Relaxed structures: CdIn2SnO6

In CdIn2SnO6, every Sn atom was replaced by Si, Ge or Pb. Each began in the structure of CdIn2SnO6, and the atoms and the lattice relaxed within its symmetry.

CdIn2SnO6 (R-3), relaxed in PBEsol:
{"group": "R-3", "cell": {"a": 5.594, "c": 14.832}, "sites": [["Cd", "3a", 0, 0, 0], ["In", "6c", 0, 0, 0.2949], ["O", "18f", 0.0035, 0.7152, 0.5894], ["Sn", "3b", 0, 0, 0.5]]}

CdIn2SiO6 (R-3), relaxed in r2SCAN:
{"group": "R-3", "cell": {"a": 5.44, "c": 13.294}, "sites": [["Cd", "3a", 0, 0, 0], ["In", "6c", 0, 0, 0.2799], ["O", "18f", 0.0084, 0.271, 0.5806], ["Si", "3b", 0, 0, 0.5]]}

CdIn2GeO6 (R-3), relaxed in PBEsol:
{"group": "R-3", "cell": {"a": 5.515, "c": 13.79}, "sites": [["Cd", "3a", 0, 0, 0], ["Ge", "3b", 0, 0, 0.5], ["In", "6c", 0, 0, 0.2856], ["O", "18f", 0.0077, 0.7279, 0.5842]]}

CdIn2PbO6 (R-3), relaxed in PBEsol:
{"group": "R-3", "cell": {"a": 5.633, "c": 15.572}, "sites": [["Cd", "3a", 0, 0, 0], ["In", "6c", 0, 0, 0.3011], ["O", "18f", 0.0026, 0.7093, 0.5935], ["Pb", "3b", 0, 0, 0.5]]}

CdIn2GeO6 (R-3), held on the lattice of CdIn2SnO6, relaxed in r2SCAN:
{"group": "R-3", "cell": {"a": 5.598, "c": 14.793}, "sites": [["Cd", "3a", 0, 0, 0], ["Ge", "3b", 0, 0, 0.5], ["In", "6c", 0, 0, 0.2942], ["O", "18f", 0.0017, 0.7289, 0.4152]]}

CdIn2GeO6 (R-3), held on the lattice of CdIn2SnO6, relaxed in PBEsol:
{"group": "R-3", "cell": {"a": 5.594, "c": 14.832}, "sites": [["Cd", "3a", 0, 0, 0], ["Ge", "3b", 0, 0, 0.5], ["In", "6c", 0, 0, 0.2949], ["O", "18f", 0.0002, 0.7271, 0.4148]]}
